Relaxed structures: Ta5Mo3

In Ta5Mo3, one Mo atom in 12 (next to 2 Mo and 6 Ta) was replaced by Nb or W. All runs used one cell of 32 atoms, in which the atoms and the lattice relaxed.

Ta5Mo3 (Pmm2), relaxed in HSE06:
{"group": "Pmm2", "cell": {"a": 3.205, "b": 6.432, "c": 6.581}, "sites": [["Mo", "1d", 0.5, 0.5, 0.5125], ["Mo", "2g", 0, 0.254, 0.7502], ["Ta", "1c", 0.5, 0, 0.5218], ["Ta", "1c", 0.5, 0, 0.998], ["Ta", "1d", 0.5, 0.5, 0.9902], ["Ta", "2g", 0, 0.2557, 0.2609]]}

Nb substituting for Mo (next to 2 Mo and 6 Ta) in Ta5Mo3 (Pmm2), 1 in 12, relaxed in r2SCAN:
32
Lattice="6.4424 6.4706 -0.0173 6.4424 -6.4706 0.0173 -6.4424 0.0174 -6.5618" pbc="T T T"
Ta 0.002 0.025 -6.558
Ta 3.219 0.025 -6.558
Ta -0.021 -3.193 -6.522
Ta 3.242 -3.193 -6.522
Ta 0.004 3.251 -6.521
Ta 3.217 3.251 -6.521
Nb 1.611 -4.794 -4.891
Mo -1.611 -1.626 -4.93
Mo 1.611 -1.616 -4.928
Mo 4.832 -1.626 -4.93
Mo -1.609 1.652 -4.936
Mo 1.611 1.654 -4.937
Mo 4.83 1.652 -4.936
Mo 1.611 4.846 -4.942
Ta -3.2 -0.017 -3.389
Ta 0.006 0.012 -3.409
Ta 3.215 0.012 -3.409
Ta 6.421 -0.017 -3.389
Mo 0.005 3.236 -3.364
Mo 3.216 3.236 -3.364
Mo -0.015 -3.214 -3.33
Mo 3.236 -3.214 -3.33
Ta 4.832 -4.821 -1.694
Ta 4.825 -1.655 -1.711
Ta 1.611 -1.649 -1.705
Ta 8.053 -1.646 -1.704
Ta 4.831 1.65 -1.711
Ta 1.611 1.653 -1.694
Ta 8.053 1.652 -1.719
Ta 4.839 4.816 -1.728
Ta 3.236 -0.012 -0.001
Ta 6.428 6.458 -0.019

Nb substituting for Mo (next to 2 Mo and 6 Ta) in Ta5Mo3 (Pmm2), 1 in 12, relaxed in PBEsol:
32
Lattice="6.4073 6.432 -0.0113 6.4073 -6.432 0.0113 -6.4073 0.0114 -6.4914" pbc="T T T"
Ta -0.017 -3.185 -6.464
Ta 3.221 -3.185 -6.464
Ta 0.002 0.017 -6.49
Ta 3.202 0.017 -6.49
Ta 0.003 3.226 -6.459
Ta 3.2 3.226 -6.459
Nb 1.602 -4.779 -4.855
Mo -1.602 -1.619 -4.881
Mo 1.602 -1.609 -4.88
Mo 4.806 -1.619 -4.881
Mo -1.598 1.635 -4.885
Mo 1.602 1.637 -4.885
Mo 4.801 1.635 -4.885
Mo 1.602 4.812 -4.889
Ta 0.005 0.01 -3.358
Ta 3.198 0.01 -3.358
Mo -0.013 -3.198 -3.296
Mo 3.216 -3.198 -3.296
Ta -3.186 -0.015 -3.342
Ta 6.389 -0.015 -3.342
Mo 0.004 3.216 -3.32
Mo 3.199 3.216 -3.32
Ta 4.805 -4.795 -1.678
Ta 1.602 -1.636 -1.684
Ta 4.802 -1.64 -1.689
Ta 8.009 -1.635 -1.684
Ta 1.602 1.639 -1.676
Ta 4.806 1.637 -1.689
Ta 8.009 1.639 -1.693
Ta 4.809 4.792 -1.7
Ta 3.217 -0.012 -0.007
Ta 6.394 6.42 -0.019

Nb substituting for Mo (next to 2 Mo and 6 Ta) in Ta5Mo3 (Pmm2), 1 in 12, relaxed in HSE06:
32
Lattice="6.4202 6.4571 -0.0187 6.4202 -6.4571 0.0187 -6.4202 0.0188 -6.5781" pbc="T T T"
Ta -3.196 0.006 -6.569
Ta 0.001 0.028 -6.569
Ta 3.209 0.028 -6.569
Ta 6.406 0.006 -6.569
Ta -0.024 -3.18 -6.521
Ta 3.234 -3.18 -6.521
Ta 0.005 3.244 -6.52
Ta 3.205 3.244 -6.52
Nb 1.605 -4.77 -4.883
Mo -1.605 -1.626 -4.937
Mo 1.605 -1.616 -4.934
Mo 4.815 -1.626 -4.937
Mo -1.605 1.654 -4.942
Mo 1.605 1.656 -4.944
Mo 4.815 1.654 -4.942
Mo 1.605 4.834 -4.948
Ta -3.186 -0.021 -3.414
Ta 0.008 0.013 -3.439
Ta 3.202 0.013 -3.439
Ta 6.396 -0.021 -3.414
Mo 0.007 3.228 -3.383
Mo 3.204 3.228 -3.383
Mo -0.016 -3.205 -3.344
Mo 3.227 -3.205 -3.344
Ta 4.818 -4.806 -1.703
Ta 1.605 -1.652 -1.714
Ta 4.804 -1.66 -1.724
Ta 8.025 -1.648 -1.713
Ta 1.605 1.656 -1.699
Ta 4.812 1.651 -1.721
Ta 8.025 1.653 -1.735
Ta 4.826 4.797 -1.743

W substituting for Mo (next to 2 Mo and 6 Ta) in Ta5Mo3 (Pmm2), 1 in 12, relaxed in r2SCAN:
32
Lattice="6.4322 6.4545 -0.0043 6.4322 -6.4545 0.0043 -6.4322 0.0043 -6.5605" pbc="T T T"
Ta -3.213 0.002 -6.555
Ta 0.002 0.008 -6.555
Ta 3.214 0.008 -6.555
Ta 6.429 0.002 -6.555
Ta -0.005 -3.217 -6.516
Ta 3.221 -3.217 -6.516
Ta 0.002 3.23 -6.515
Ta 3.214 3.23 -6.515
W 1.608 -4.81 -4.919
Mo -1.608 -1.632 -4.928
Mo 1.608 -1.633 -4.93
Mo 4.824 -1.632 -4.928
Mo -1.612 1.637 -4.931
Mo 1.608 1.639 -4.93
Mo 4.828 1.637 -4.931
Mo 1.608 4.828 -4.931
Mo -0.001 -3.224 -3.35
Mo 3.217 -3.224 -3.35
Ta -3.211 -0.004 -3.398
Ta 0.003 0.004 -3.405
Ta 3.213 0.004 -3.405
Ta 6.427 -0.004 -3.398
Mo 0.001 3.227 -3.355
Mo 3.215 3.227 -3.355
Ta 4.825 -4.808 -1.703
Ta 1.608 -1.644 -1.705
Ta 4.822 -1.646 -1.706
Ta 8.04 -1.645 -1.706
Ta 1.608 1.646 -1.694
Ta 4.823 1.646 -1.708
Ta 8.04 1.647 -1.719
Ta 4.826 4.808 -1.711

W substituting for Mo (next to 2 Mo and 6 Ta) in Ta5Mo3 (Pmm2), 1 in 12, relaxed in PBEsol:
32
Lattice="6.398 6.4193 -0.004 6.398 -6.4193 0.004 -6.398 0.0041 -6.4912" pbc="T T T"
Ta -0.005 -3.2 -6.458
Ta 3.204 -3.2 -6.458
Ta 0.001 0.007 -6.49
Ta 3.198 0.007 -6.49
Ta 0.002 3.212 -6.457
Ta 3.197 3.212 -6.457
W 1.599 -4.786 -4.873
Mo -1.6 -1.621 -4.88
Mo 1.599 -1.622 -4.882
Mo 4.799 -1.621 -4.88
Mo -1.602 1.626 -4.883
Mo 1.599 1.628 -4.882
Mo 4.801 1.626 -4.883
Mo 1.599 4.802 -4.883
Ta -3.194 -0.004 -3.35
Ta 0.003 0.003 -3.356
Ta 3.196 0.003 -3.356
Ta 6.393 -0.004 -3.35
Mo -0.001 -3.206 -3.31
Mo 3.2 -3.206 -3.31
Mo 0.001 3.209 -3.315
Mo 3.198 3.209 -3.315
Ta 4.799 -4.785 -1.683
Ta 1.599 -1.632 -1.684
Ta 4.797 -1.634 -1.685
Ta 7.997 -1.633 -1.685
Ta 1.599 1.634 -1.675
Ta 4.798 1.634 -1.687
Ta 7.997 1.634 -1.695
Ta 4.8 4.786 -1.689
Ta 3.202 -0.002 0
Ta 6.395 6.417 -0.004

W substituting for Mo (next to 2 Mo and 6 Ta) in Ta5Mo3 (Pmm2), 1 in 12, relaxed in HSE06:
32
Lattice="6.411 6.4368 -0.0045 6.411 -6.4368 0.0045 -6.411 0.0045 -6.5806" pbc="T T T"
Ta -3.201 0 -6.568
Ta 0.002 0.009 -6.568
Ta 3.203 0.009 -6.568
Ta 6.406 0 -6.568
Ta -0.007 -3.205 -6.52
Ta 3.213 -3.205 -6.52
Ta 0.003 3.22 -6.517
Ta 3.203 3.22 -6.517
W 1.603 -4.791 -4.925
Mo -1.603 -1.632 -4.936
Mo 1.603 -1.633 -4.939
Mo 4.809 -1.632 -4.936
Mo -1.607 1.637 -4.939
Mo 1.603 1.639 -4.939
Mo 4.812 1.637 -4.939
Mo 1.603 4.811 -4.938
Mo -0.003 -3.213 -3.369
Mo 3.208 -3.213 -3.369
Ta -3.198 -0.007 -3.425
Ta 0.004 0.005 -3.436
Ta 3.202 0.005 -3.436
Ta 6.403 -0.007 -3.425
Mo 0.002 3.218 -3.376
Mo 3.204 3.218 -3.376
Ta 4.81 -4.791 -1.714
Ta 1.603 -1.644 -1.716
Ta 4.805 -1.647 -1.717
Ta 8.014 -1.646 -1.716
Ta 1.603 1.646 -1.702
Ta 4.807 1.646 -1.718
Ta 8.014 1.647 -1.732
Ta 4.811 4.79 -1.722
